Computed properties of ErHf (P-6m2)

The starting structure is that of Er (P6_3/mmc), with half of the Er replaced by Hf in one ordered arrangement.

Method
We optimised the atoms and lattice with plane-wave PBEsol, keeping the symmetry. We then ran r2SCAN+D3(BJ) on the result. For comparison we relaxed it with the machine-learned potential PET-OMat-S.

Computing times, on virtual CPUs of a shared Intel Xeon (Granite Rapids) server
Method | k-points | One run
PBEsol | 14×14×8 | 2.2 min on 2 CPUs
r2SCAN+D3(BJ) | 14×14×8 | 2.4 min on 2 CPUs
PET-OMat-S | n/a | under 1 s on 1 CPU
One run is the wall time to compute the 2-atom cell from scratch, at fixed geometry with those k-points, plus any analysis of its bands, orbitals and charges, which differs between methods.

PBEsol: Without U the 4f levels lie too near the Fermi level. r2SCAN+D3(BJ): Without U the 4f levels lie too near the Fermi level. The spins were started parallel, and another order may lie lower.

Structure
data_ErHf
_symmetry_space_group_name_H-M 'P-6m2'
_symmetry_Int_Tables_number 187
_cell_length_a 3.264
_cell_length_b 3.264
_cell_length_c 5.233
_cell_angle_alpha 90
_cell_angle_beta 90
_cell_angle_gamma 120
loop_
_atom_site_label
_atom_site_fract_x
_atom_site_fract_y
_atom_site_fract_z
Er1 0 0 0.5
Hf1 0.6667 0.3333 0

Properties
Property | Method and value
Formation energy (eV/atom) | PBEsol gives 0.122, PET-OMat-S gives 0.115
Spin moment per atom (μB) | PBEsol gives 1.15, r2SCAN+D3(BJ) gives 1.41
Volume per atom (Å³) | PBEsol gives 24.15, PET-OMat-S gives 25.79
Bulk modulus (GPa) | PET-OMat-S gives 67

It has no band gap in PBEsol, and the states at the Fermi level are mainly Er f.

Stability
At 0 K, PET-OMat-S finds no imaginary vibration in a supercell of 64 atoms. In PBEsol it is unstable against its elements.